Relaxed structures: TaNi5

A uniaxial stress strained TaNi5 along [0001]. Positive strain is tensile. The atoms and the rest of the lattice relaxed, so that the only stress is the imposed one.

TaNi5 (P-62m), relaxed in optB86b-vdW (VASP):
{"group": "P-62m", "cell": {"a": 4.448, "c": 4.071}, "sites": [["Ni", "2c", "1/3", "2/3", 0], ["Ni", "3g", 0, 0.3561, 0.5], ["Ta", "1a", 0, 0, 0]]}

TaNi5 (P-62m), relaxed in OFR2 (VASP):
{"group": "P-62m", "cell": {"a": 4.419, "c": 4.049}, "sites": [["Ni", "2c", "1/3", "2/3", 0], ["Ni", "3g", 0, 0.3574, 0.5], ["Ta", "1a", 0, 0, 0]]}

TaNi5 (P-62m), relaxed in r2SCAN+SOC (our DFT code):
{"group": "P-62m", "cell": {"a": 4.428, "c": 4.057}, "sites": [["Ni", "2c", "1/3", "2/3", 0], ["Ni", "3g", 0, 0.3567, 0.5], ["Ta", "1a", 0, 0, 0]]}

TaNi5 (P-62m), relaxed in HSE06 (our DFT code):
{"group": "P-62m", "cell": {"a": 4.436, "c": 4.037}, "sites": [["Ni", "2c", "1/3", "2/3", 0], ["Ni", "3g", 0, 0.3532, 0.5], ["Ta", "1a", 0, 0, 0]]}

TaNi5 (P-62m), -1.5% uniaxial strain along [0001], relaxed in r2SCAN (our DFT code):
{"group": "P-62m", "cell": {"a": 4.449, "c": 3.997}, "sites": [["Ni", "2c", "1/3", "2/3", 0], ["Ni", "3g", 0, 0.3591, 0.5], ["Ta", "1a", 0, 0, 0]]}

TaNi5 (P-62m), -1.5% uniaxial strain along [0001], relaxed in PBEsol (our DFT code):
{"group": "P-62m", "cell": {"a": 4.437, "c": 3.986}, "sites": [["Ni", "2c", "1/3", "2/3", 0], ["Ni", "3g", 0, 0.3584, 0.5], ["Ta", "1a", 0, 0, 0]]}

TaNi5 (P-62m), -1.5% uniaxial strain along [0001], relaxed in optB86b-vdW (VASP):
{"group": "P-62m", "cell": {"a": 4.468, "c": 4.01}, "sites": [["Ni", "2c", "1/3", "2/3", 0], ["Ni", "3g", 0, 0.3578, 0.5], ["Ta", "1a", 0, 0, 0]]}

TaNi5 (P-62m), -1.5% uniaxial strain along [0001], relaxed in OFR2 (VASP):
{"group": "P-62m", "cell": {"a": 4.44, "c": 3.988}, "sites": [["Ni", "2c", "1/3", "2/3", 0], ["Ni", "3g", 0, 0.3592, 0.5], ["Ta", "1a", 0, 0, 0]]}

TaNi5 (P-62m), -1.5% uniaxial strain along [0001], relaxed in r2SCAN+SOC (our DFT code):
{"group": "P-62m", "cell": {"a": 4.447, "c": 3.996}, "sites": [["Ni", "2c", "1/3", "2/3", 0], ["Ni", "3g", 0, 0.3584, 0.5], ["Ta", "1a", 0, 0, 0]]}

TaNi5 (P-62m), -1.5% uniaxial strain along [0001], relaxed in HSE06 (our DFT code):
{"group": "P-62m", "cell": {"a": 4.457, "c": 3.976}, "sites": [["Ni", "2c", "1/3", "2/3", 0], ["Ni", "3g", 0, 0.3541, 0.5], ["Ta", "1a", 0, 0, 0]]}

TaNi5 (P-62m), -3% uniaxial strain along [0001], relaxed in r2SCAN (our DFT code):
{"group": "P-62m", "cell": {"a": 4.471, "c": 3.936}, "sites": [["Ni", "2c", "1/3", "2/3", 0], ["Ni", "3g", 0, 0.3609, 0.5], ["Ta", "1a", 0, 0, 0]]}

TaNi5 (P-62m), -3% uniaxial strain along [0001], relaxed in PBEsol (our DFT code):
{"group": "P-62m", "cell": {"a": 4.459, "c": 3.925}, "sites": [["Ni", "2c", "1/3", "2/3", 0], ["Ni", "3g", 0, 0.3604, 0.5], ["Ta", "1a", 0, 0, 0]]}

TaNi5 (P-62m), -3% uniaxial strain along [0001], relaxed in optB86b-vdW (VASP):
{"group": "P-62m", "cell": {"a": 4.49, "c": 3.949}, "sites": [["Ni", "2c", "1/3", "2/3", 0], ["Ni", "3g", 0, 0.3598, 0.5], ["Ta", "1a", 0, 0, 0]]}

TaNi5 (P-62m), -3% uniaxial strain along [0001], relaxed in OFR2 (VASP):
{"group": "P-62m", "cell": {"a": 4.462, "c": 3.927}, "sites": [["Ni", "2c", "1/3", "2/3", 0], ["Ni", "3g", 0, 0.3611, 0.5], ["Ta", "1a", 0, 0, 0]]}

TaNi5 (P-62m), -3% uniaxial strain along [0001], relaxed in r2SCAN+SOC (our DFT code):
{"group": "P-62m", "cell": {"a": 4.469, "c": 3.935}, "sites": [["Ni", "2c", "1/3", "2/3", 0], ["Ni", "3g", 0, 0.3602, 0.5], ["Ta", "1a", 0, 0, 0]]}

TaNi5 (P-62m), -3% uniaxial strain along [0001], relaxed in HSE06 (our DFT code):
{"group": "P-62m", "cell": {"a": 4.48, "c": 3.916}, "sites": [["Ni", "2c", "1/3", "2/3", 0], ["Ni", "3g", 0, 0.3549, 0.5], ["Ta", "1a", 0, 0, 0]]}

TaNi5 (P-62m), -4.5% uniaxial strain along [0001], relaxed in r2SCAN (our DFT code):
{"group": "P-62m", "cell": {"a": 4.495, "c": 3.875}, "sites": [["Ni", "2c", "1/3", "2/3", 0], ["Ni", "3g", 0, 0.3632, 0.5], ["Ta", "1a", 0, 0, 0]]}

TaNi5 (P-62m), -4.5% uniaxial strain along [0001], relaxed in PBEsol (our DFT code):
{"group": "P-62m", "cell": {"a": 4.484, "c": 3.865}, "sites": [["Ni", "2c", "1/3", "2/3", 0], ["Ni", "3g", 0, 0.3626, 0.5], ["Ta", "1a", 0, 0, 0]]}

TaNi5 (P-62m), -4.5% uniaxial strain along [0001], relaxed in optB86b-vdW (VASP):
{"group": "P-62m", "cell": {"a": 4.515, "c": 3.888}, "sites": [["Ni", "2c", "1/3", "2/3", 0], ["Ni", "3g", 0, 0.362, 0.5], ["Ta", "1a", 0, 0, 0]]}

TaNi5 (P-62m), -4.5% uniaxial strain along [0001], relaxed in OFR2 (VASP):
{"group": "P-62m", "cell": {"a": 4.486, "c": 3.866}, "sites": [["Ni", "2c", "1/3", "2/3", 0], ["Ni", "3g", 0, 0.3634, 0.5], ["Ta", "1a", 0, 0, 0]]}

TaNi5 (P-62m), -4.5% uniaxial strain along [0001], relaxed in r2SCAN+SOC (our DFT code):
{"group": "P-62m", "cell": {"a": 4.494, "c": 3.875}, "sites": [["Ni", "2c", "1/3", "2/3", 0], ["Ni", "3g", 0, 0.3623, 0.5], ["Ta", "1a", 0, 0, 0]]}

TaNi5 (P-62m), -4.5% uniaxial strain along [0001], relaxed in HSE06 (our DFT code):
{"group": "P-62m", "cell": {"a": 4.504, "c": 3.855}, "sites": [["Ni", "2c", "1/3", "2/3", 0], ["Ni", "3g", 0, 0.356, 0.5], ["Ta", "1a", 0, 0, 0]]}

TaNi5 (P-62m), -4.5% uniaxial strain along [0001], other dimensions held, relaxed in r2SCAN (our DFT code):
{"group": "P-62m", "cell": {"a": 4.428, "c": 3.875}, "sites": [["Ni", "2c", "1/3", "2/3", 0], ["Ni", "3g", 0, 0.3615, 0.5], ["Ta", "1a", 0, 0, 0]]}

TaNi5 (P-62m), -4.5% uniaxial strain along [0001], other dimensions held, relaxed in PBEsol (our DFT code):
{"group": "P-62m", "cell": {"a": 4.417, "c": 3.865}, "sites": [["Ni", "2c", "1/3", "2/3", 0], ["Ni", "3g", 0, 0.3609, 0.5], ["Ta", "1a", 0, 0, 0]]}

TaNi5 (P-62m), -4.5% uniaxial strain along [0001], other dimensions held, relaxed in optB86b-vdW (VASP):
{"group": "P-62m", "cell": {"a": 4.448, "c": 3.888}, "sites": [["Ni", "2c", "1/3", "2/3", 0], ["Ni", "3g", 0, 0.3606, 0.5], ["Ta", "1a", 0, 0, 0]]}

TaNi5 (P-62m), -4.5% uniaxial strain along [0001], other dimensions held, relaxed in OFR2 (VASP):
{"group": "P-62m", "cell": {"a": 4.419, "c": 3.866}, "sites": [["Ni", "2c", "1/3", "2/3", 0], ["Ni", "3g", 0, 0.3619, 0.5], ["Ta", "1a", 0, 0, 0]]}

TaNi5 (P-62m), -4.5% uniaxial strain along [0001], other dimensions held, relaxed in r2SCAN+SOC (our DFT code):
{"group": "P-62m", "cell": {"a": 4.428, "c": 3.875}, "sites": [["Ni", "2c", "1/3", "2/3", 0], ["Ni", "3g", 0, 0.3608, 0.5], ["Ta", "1a", 0, 0, 0]]}

TaNi5 (P-62m), -4.5% uniaxial strain along [0001], other dimensions held, relaxed in HSE06 (our DFT code):
{"group": "P-62m", "cell": {"a": 4.436, "c": 3.855}, "sites": [["Ni", "2c", "1/3", "2/3", 0], ["Ni", "3g", 0, 0.3559, 0.5], ["Ta", "1a", 0, 0, 0]]}
